Relaxed structures: BAsO4

In BAsO4, one As atom in 5 was replaced by P or Ge. All runs used one cell of 30 atoms, in which the atoms and the lattice relaxed.

P substituting for As in BAsO4 (I-4), 1 in 5, relaxed in PBEsol (VASP):
{"group": "I-4", "cell": {"a": 10.049, "c": 6.791}, "sites": [["As", "8g", 0.1003, 0.7003, 0.5036], ["B", "2d", 0, 0.5, 0.75], ["B", "8g", 0.0953, 0.197, 0.2425], ["O", "8g", 0.0225, 0.3787, 0.6331], ["O", "8g", 0.0243, 0.8198, 0.365], ["O", "8g", 0.0751, 0.8952, 0.8766], ["O", "8g", 0.0779, 0.3182, 0.1235], ["O", "8g", 0.2154, 0.7807, 0.6452], ["P", "2a", 0, 0, 0]]}

Ge substituting for As in BAsO4 (I-4), 1 in 5, spin-polarized, relaxed in PBEsol (VASP) (doubtful):
{"group": "I-4", "cell": {"a": 10.115, "c": 6.884}, "sites": [["As", "8g", 0.1015, 0.3004, 0.5002], ["B", "2d", 0, 0.5, 0.75], ["B", "8g", 0.1008, 0.7997, 0.2536], ["Ge", "2a", 0, 0, 0], ["O", "8g", 0.0174, 0.6211, 0.6343], ["O", "8g", 0.0205, 0.1815, 0.3702], ["O", "8g", 0.0805, 0.6785, 0.1359], ["O", "8g", 0.0814, 0.1191, 0.8586], ["O", "8g", 0.2209, 0.7766, 0.3727]]}
